Computed properties of Ta2Mo4C3N3 (P3m1)

This crystal was built from Ta2Nb4C3N3 (P3m1; itself made from NbN by substitution) by replacing Nb by Mo.

Our DFT code relaxed the cell in r2SCAN, with our DFT code's soft PAW datasets, plane waves to 500 eV, Gaussian smearing of 0.1 eV. A copy was also relaxed with the hybrid HSE06 (our DFT code).

Computing times, on virtual CPUs of a shared AMD EPYC server
Method | k-points | One run
r2SCAN (our DFT code) | 12×12×2 | 80 s on 1 CPU
rMS-RPBEl (VASP) | 12×12×2 | not given
r2SCAN+SOC (our DFT code) | 12×12×2 | 2.1 min on 1 CPU
HSE06 (our DFT code) | 11×11×2 | 80 s on 4 CPUs
One run is the wall time to compute the 12-atom cell from scratch, at fixed geometry with those k-points, plus any analysis of its bands, orbitals and charges, which differs between methods.

The formation energy's elemental references include diamond-cubic C. The resistivity is only the part that phonons cause in a perfect, ordered crystal, by the Boltzmann equation with harmonic phonons and no thermal expansion. In tests, half of 74 compounds measured 1.1 to 2 times r2SCAN's value, or 1.2 to 2.1 times PBEsol's, in part from their defects. A quarter measured more, carbides often several times as much, and a few about a third less than was computed. Spin-orbit coupling is left out, and can matter with Ta: in tests with Ta, W, Re, Ir and Pt, leaving it out put the resistivity 4 to 36% low. The mean over directions is the inverse of the mean conductivity, and is near a polycrystal's value. HSE06 tends to make a metal's bands too wide and its moments too large, so a GGA is often nearer to measurement.

Formation energy (eV/atom): r2SCAN gives −0.447, HSE06 gives −0.377
Volume per atom (Å³): r2SCAN gives 10.33, HSE06 gives 10.14
Resistivity from phonons at 300 K (mean over directions), in μΩ cm: r2SCAN gives 29.1

It has no band gap in r2SCAN, and the states at the Fermi level are mainly Mo d and Ta d. It has none in HSE06 either. rMS-RPBEl in the program VASP disagrees on the formation energy, giving −0.238 eV/atom.

At 0 K, r2SCAN finds no imaginary vibration in a supercell of 600 atoms, though the machine-learned potential MACE-MPA-0 finds it unstable, with imaginary vibration at the zone centre (down to 63i cm⁻¹).

The crystal is trigonal (P3m1). Its primitive cell in POSCAR format:
Ta2Mo4C3N3
1.0
2.9449 0 0
-1.4725 2.5504 0
0 0 16.5038
C N Mo Ta
3 3 4 2
Direct
0 0 0.0014
0 0 0.5019
0 0 0.6651
0 0 0.1657
0 0 0.327
0 0 0.8382
0.6667 0.3333 0.2488
0.3333 0.6667 0.0817
0.6667 0.3333 0.5837
0.6667 0.3333 0.9194
0.3333 0.6667 0.419
0.3333 0.6667 0.7482